Relaxed structures: TiPtNi2Si4

In TiPtNi2Si4, one Ni atom in 8 (site 1 of 2) was replaced by Li or Co. All runs used one cell of 32 atoms, in which the atoms and the lattice relaxed.

TiPtNi2Si4 (Pm), relaxed in PBE:
{"group": "Pm", "cell": {"a": 5.426, "b": 3.458, "c": 6.038, "beta": 90.43}, "sites": [["Ni", "1a", 0.0025, 0, 0.2032], ["Ni", "1b", 0.4952, 0.5, 0.6812], ["Pt", "1b", 0.9838, 0.5, 0.8105], ["Si", "1a", 0.1789, 0, 0.5838], ["Si", "1a", 0.6559, 0, 0.9191], ["Si", "1b", 0.3206, 0.5, 0.0669], ["Si", "1b", 0.8451, 0.5, 0.4178], ["Ti", "1a", 0.5179, 0, 0.3175]]}

Co substituting for Ni (site 1 of 2) in TiPtNi2Si4 (Pm), 1 in 8, relaxed in PBE:
32
Lattice="-5.4174 0.0003 6.0464 5.4305 0.0003 6.0586 -5.4239 6.8895 -0.0057" pbc="T T T"
Ni -2.744 1.725 1.944
Ni -2.75 5.167 1.947
Si 0.974 0.011 2.517
Si -4.455 3.445 2.529
Si -0.858 1.728 3.523
Si -6.259 5.167 3.514
Ti -8.038 6.882 4.145
Ti -2.613 3.462 4.154
Ti -2.632 6.885 4.152
Ni 0.012 0.004 4.822
Ni -5.427 3.428 4.812
Ni 0.013 3.452 4.821
Si -3.65 1.726 5.696
Si 1.729 1.728 5.657
Si -9.121 5.179 5.658
Si -3.697 5.166 5.663
Si -7.298 3.445 6.544
Si -1.899 0.026 6.578
Si 3.552 0.011 6.555
Si -1.905 3.43 6.584
Pt -5.517 1.729 7.202
Pt -0.082 1.731 7.201
Pt -5.524 5.173 7.196
Pt -0.1 5.167 7.203
Co -2.744 1.722 8.005
Ni -2.743 5.186 7.999
Si 0.972 0.01 8.584
Si -4.437 3.445 8.563
Si -0.887 1.728 9.529
Si -6.254 5.178 9.566
Ti -2.624 3.461 10.204
Ni 0.004 0.027 10.868
